Relaxed structures: SbSeI

In SbSeI, one I atom in 8 was replaced by S, Br or Te. All runs used one cell of 24 atoms, in which the atoms and the lattice relaxed.

S substituting for I in SbSeI (Pnma), 1 in 8, spin-polarized, relaxed in PBE+D3(BJ) (VASP):
24
Lattice="0 -8.1349 0 8.6231 0 0.0795 0.0966 4.0675 10.376" pbc="T T T"
Se 7.115 -5.084 0.518
Se 7.168 -1.017 0.598
Sb 0.945 -5.084 1.246
Sb 1.071 -1.017 1.342
I 4.152 -7.133 1.832
I 4.152 -3.036 1.832
I 8.52 -3.059 3.515
I 8.52 1.026 3.515
Sb 5.358 -5.084 3.853
Sb 5.441 -1.017 3.889
Se 2.923 -1.017 4.733
Se 2.849 -5.084 4.752
Se 5.829 -3.066 5.746
Se 5.829 1.032 5.746
Sb 3.322 -3.04 6.607
Sb 3.322 1.006 6.607
I 0.223 -1.017 6.915
S 0.091 -5.084 7.37
I 4.555 -1.017 8.644
I 4.598 3.051 8.659
Sb 7.741 -3.238 8.953
Sb 7.741 1.204 8.953
Se 1.586 -3.073 9.82
Se 1.586 1.039 9.82

Br substituting for I in SbSeI (Pnma), 1 in 8, relaxed in PBE+D3(BJ) (VASP):
24
Lattice="0 -8.193 0 8.5981 0 0.0245 0.0296 4.0965 10.3819" pbc="T T T"
Se 7.148 -5.121 0.489
Se 7.15 -1.024 0.528
Sb 1.061 -5.121 1.324
Sb 1.073 -1.024 1.328
I 4.16 -7.173 1.804
I 4.16 -3.068 1.804
I 8.464 -3.09 3.42
I 8.464 1.042 3.42
Sb 5.347 -5.121 3.863
Sb 5.389 -1.024 3.871
Se 2.828 -5.121 4.704
Se 2.868 -1.024 4.693
Se 5.767 -3.078 5.731
Se 5.767 1.03 5.731
Sb 3.249 -3.068 6.56
Sb 3.249 1.02 6.56
I 0.174 -1.024 6.94
Br 0.117 -5.121 7.132
I 4.467 -1.024 8.617
I 4.475 3.072 8.616
Sb 7.583 -3.095 9.024
Sb 7.583 1.047 9.024
Se 1.496 -3.081 9.846
Se 1.496 1.033 9.846

Te substituting for I in SbSeI (Pnma), 1 in 8, spin-polarized, relaxed in PBE+D3(BJ) (VASP):
24
Lattice="0 -8.2156 0 8.6109 0 -0.0208 -0.0251 4.1078 10.3343" pbc="T T T"
Se 7.112 -5.135 0.479
Se 7.133 -1.027 0.515
Sb 0.961 -5.135 1.293
Sb 1.041 -1.027 1.337
I 4.172 -7.202 1.765
I 4.172 -3.067 1.765
I 8.496 -3.092 3.436
I 8.496 1.038 3.436
Sb 5.391 -5.135 3.79
Sb 5.392 -1.027 3.811
Se 2.863 -5.135 4.613
Se 2.868 -1.027 4.632
Se 5.77 -3.099 5.676
Se 5.77 1.045 5.676
Sb 3.227 -3.093 6.479
Sb 3.227 1.039 6.479
I 0.119 -1.027 6.967
Te 0.232 -5.135 7.093
I 4.373 -1.027 8.551
I 4.425 3.081 8.564
Sb 7.493 -3.155 8.911
Sb 7.493 1.102 8.911
Se 1.401 -3.12 9.792
Se 1.401 1.066 9.792
